Relaxed structures: Sb3Ga3N5As

Hydrostatic pressure was applied to Sb3Ga3N5As. The atoms and the lattice relaxed at each pressure.

Sb3Ga3N5As (P3m1), unstable to distortion according to a learned potential, relaxed in r2SCAN+D3(BJ) (VASP):
{"group": "P3m1", "cell": {"a": 3.244, "c": 22.974}, "sites": [["As", "1b", "1/3", "2/3", 0.7885], ["Ga", "1b", "1/3", "2/3", 0.3371], ["Ga", "1b", "1/3", "2/3", 0.6513], ["Ga", "1c", "2/3", "1/3", 0.8555], ["N", "1b", "1/3", "2/3", 0.128], ["N", "1b", "1/3", "2/3", 0.4336], ["N", "1c", "2/3", "1/3", 0.3276], ["N", "1c", "2/3", "1/3", 0.6472], ["N", "1c", "2/3", "1/3", 0.9378], ["Sb", "1b", "1/3", "2/3", 0.9918], ["Sb", "1c", "2/3", "1/3", 0.1726], ["Sb", "1c", "2/3", "1/3", 0.479]]}

Sb3Ga3N5As (P3m1), unstable to distortion according to a learned potential, relaxed in rev-vdW-DF2 (VASP):
{"group": "P3m1", "cell": {"a": 3.27, "c": 22.795}, "sites": [["As", "1b", "1/3", "2/3", 0.7875], ["Ga", "1b", "1/3", "2/3", 0.3362], ["Ga", "1b", "1/3", "2/3", 0.6495], ["Ga", "1c", "2/3", "1/3", 0.8575], ["N", "1b", "1/3", "2/3", 0.1272], ["N", "1b", "1/3", "2/3", 0.4321], ["N", "1c", "2/3", "1/3", 0.3249], ["N", "1c", "2/3", "1/3", 0.6451], ["N", "1c", "2/3", "1/3", 0.9409], ["Sb", "1b", "1/3", "2/3", 0.9962], ["Sb", "1c", "2/3", "1/3", 0.1737], ["Sb", "1c", "2/3", "1/3", 0.4793]]}

Sb3Ga3N5As (P3m1), at 1 GPa, relaxed in r2SCAN+D3(BJ) (VASP):
{"group": "P3m1", "cell": {"a": 3.236, "c": 22.488}, "sites": [["As", "1b", "1/3", "2/3", 0.7848], ["Ga", "1b", "1/3", "2/3", 0.3385], ["Ga", "1b", "1/3", "2/3", 0.6504], ["Ga", "1c", "2/3", "1/3", 0.8531], ["N", "1b", "1/3", "2/3", 0.1283], ["N", "1b", "1/3", "2/3", 0.4358], ["N", "1c", "2/3", "1/3", 0.3281], ["N", "1c", "2/3", "1/3", 0.6451], ["N", "1c", "2/3", "1/3", 0.937], ["Sb", "1b", "1/3", "2/3", 0.9923], ["Sb", "1c", "2/3", "1/3", 0.1742], ["Sb", "1c", "2/3", "1/3", 0.4824]]}

Sb3Ga3N5As (P3m1), at 1 GPa, relaxed in rev-vdW-DF2 (VASP):
{"group": "P3m1", "cell": {"a": 3.26, "c": 22.32}, "sites": [["As", "1b", "1/3", "2/3", 0.7852], ["Ga", "1b", "1/3", "2/3", 0.3358], ["Ga", "1b", "1/3", "2/3", 0.6486], ["Ga", "1c", "2/3", "1/3", 0.8569], ["N", "1b", "1/3", "2/3", 0.1275], ["N", "1b", "1/3", "2/3", 0.4326], ["N", "1c", "2/3", "1/3", 0.3231], ["N", "1c", "2/3", "1/3", 0.6433], ["N", "1c", "2/3", "1/3", 0.9417], ["Sb", "1b", "1/3", "2/3", 0.9984], ["Sb", "1c", "2/3", "1/3", 0.1755], ["Sb", "1c", "2/3", "1/3", 0.4811]]}

Sb3Ga3N5As (P3m1), at 2 GPa, relaxed in r2SCAN+D3(BJ) (VASP):
{"group": "P3m1", "cell": {"a": 3.228, "c": 22.128}, "sites": [["As", "1b", "1/3", "2/3", 0.7837], ["Ga", "1b", "1/3", "2/3", 0.3376], ["Ga", "1b", "1/3", "2/3", 0.6499], ["Ga", "1c", "2/3", "1/3", 0.8532], ["N", "1b", "1/3", "2/3", 0.1283], ["N", "1b", "1/3", "2/3", 0.4356], ["N", "1c", "2/3", "1/3", 0.3263], ["N", "1c", "2/3", "1/3", 0.6441], ["N", "1c", "2/3", "1/3", 0.9382], ["Sb", "1b", "1/3", "2/3", 0.9945], ["Sb", "1c", "2/3", "1/3", 0.1752], ["Sb", "1c", "2/3", "1/3", 0.4833]]}

Sb3Ga3N5As (P3m1), at 2 GPa, relaxed in rev-vdW-DF2 (VASP):
{"group": "P3m1", "cell": {"a": 3.251, "c": 21.962}, "sites": [["As", "1b", "1/3", "2/3", 0.7837], ["Ga", "1b", "1/3", "2/3", 0.3354], ["Ga", "1b", "1/3", "2/3", 0.6481], ["Ga", "1c", "2/3", "1/3", 0.8566], ["N", "1b", "1/3", "2/3", 0.1275], ["N", "1b", "1/3", "2/3", 0.4328], ["N", "1c", "2/3", "1/3", 0.3216], ["N", "1c", "2/3", "1/3", 0.6421], ["N", "1c", "2/3", "1/3", 0.9426], ["Sb", "1b", "1/3", "2/3", 0.0004], ["Sb", "1c", "2/3", "1/3", 0.1768], ["Sb", "1c", "2/3", "1/3", 0.4824]]}

Sb3Ga3N5As (P3m1), at 3 GPa, relaxed in r2SCAN+D3(BJ) (VASP):
{"group": "P3m1", "cell": {"a": 3.219, "c": 21.842}, "sites": [["As", "1b", "1/3", "2/3", 0.7828], ["Ga", "1b", "1/3", "2/3", 0.3373], ["Ga", "1b", "1/3", "2/3", 0.6493], ["Ga", "1c", "2/3", "1/3", 0.8533], ["N", "1b", "1/3", "2/3", 0.1282], ["N", "1b", "1/3", "2/3", 0.4356], ["N", "1c", "2/3", "1/3", 0.325], ["N", "1c", "2/3", "1/3", 0.6428], ["N", "1c", "2/3", "1/3", 0.9391], ["Sb", "1b", "1/3", "2/3", 0.9963], ["Sb", "1c", "2/3", "1/3", 0.1761], ["Sb", "1c", "2/3", "1/3", 0.4841]]}

Sb3Ga3N5As (P3m1), at 3 GPa, relaxed in rev-vdW-DF2 (VASP):
{"group": "P3m1", "cell": {"a": 3.242, "c": 21.656}, "sites": [["As", "1b", "1/3", "2/3", 0.7828], ["Ga", "1b", "1/3", "2/3", 0.3349], ["Ga", "1b", "1/3", "2/3", 0.6475], ["Ga", "1c", "2/3", "1/3", 0.8568], ["N", "1b", "1/3", "2/3", 0.1274], ["N", "1b", "1/3", "2/3", 0.4325], ["N", "1c", "2/3", "1/3", 0.3196], ["N", "1c", "2/3", "1/3", 0.6409], ["N", "1c", "2/3", "1/3", 0.9437], ["Sb", "1b", "1/3", "2/3", 0.0025], ["Sb", "1c", "2/3", "1/3", 0.178], ["Sb", "1c", "2/3", "1/3", 0.4832]]}
